Relaxed structures: MnNi4

Films of MnNi4 with (110) faces were cut to different thicknesses. Each has the bulk's composition, and bare surfaces. Indices refer to the conventional cell of the ordered crystal (I4/mmm). On the cubic axes of the simpler crystal in which Mn and Ni aren't told apart, (110) is of the type {100}. The in-plane lattice was held at the bulk's, and all atoms relaxed.

MnNi4 (I4/mmm), relaxed in PBEsol (VASP) (doubtful):
{"group": "I4/mmm", "cell": {"a": 2.421, "c": 17.538}, "sites": [["Mn", "2a", 0, 0, 0], ["Ni", "4e", 0, 0, 0.1998], ["Ni", "4e", 0, 0, 0.4018]]}

The (110) surface of MnNi4 (I4/mmm), 3.4 Å film, relaxed in PBEsol (VASP) (doubtful):
10
Lattice="8.9343 0.0042 0 -0.6576 3.36 0 0 0 14.7133" pbc="T T F"
Ni 1.766 0.346 6.536
Ni 5.136 1.005 6.532
Ni 3.141 2.359 6.532
Ni 6.511 3.019 6.536
Mn -0.329 1.68 6.711
Mn 0 0 8.003
Ni 3.469 0.679 8.182
Ni 6.84 1.339 8.177
Ni 1.437 2.026 8.177
Ni 4.807 2.685 8.182

The (110) surface of MnNi4 (I4/mmm), 5.1 Å film, relaxed in PBEsol (VASP) (doubtful):
15
Lattice="8.9343 0.0042 0 -0.6576 3.36 0 0 0 16.4267" pbc="T T F"
Ni 1.692 0.331 6.532
Ni 5.161 1.01 6.522
Ni 3.116 2.354 6.522
Ni 6.584 3.033 6.532
Mn -0.329 1.68 6.631
Mn 0 0 8.213
Ni 3.448 0.675 8.213
Ni 6.89 1.348 8.213
Ni 1.387 2.016 8.213
Ni 4.828 2.689 8.213
Mn -0.329 1.68 9.796
Ni 1.692 0.331 9.894
Ni 5.161 1.01 9.905
Ni 3.116 2.354 9.905
Ni 6.584 3.033 9.894

The (110) surface of MnNi4 (I4/mmm), 6.9 Å film, relaxed in PBEsol (VASP) (doubtful):
20
Lattice="8.9343 0.0042 0 -0.6576 3.36 0 0 0 18.14" pbc="T T F"
Ni 1.745 0.342 6.527
Ni 5.155 1.009 6.531
Ni 3.122 2.355 6.531
Ni 6.532 3.023 6.527
Mn -0.329 1.68 6.642
Mn 0 0 8.043
Ni 3.444 0.674 8.204
Ni 6.908 1.352 8.22
Ni 1.369 2.012 8.22
Ni 4.833 2.69 8.204
Ni 1.698 0.332 9.92
Ni 5.162 1.01 9.936
Ni 3.115 2.354 9.936
Ni 6.579 3.032 9.92
Mn -0.329 1.68 10.097
Mn 0 0 11.498
Ni 3.451 0.675 11.609
Ni 6.861 1.343 11.613
Ni 1.416 2.022 11.613
Ni 4.826 2.689 11.609
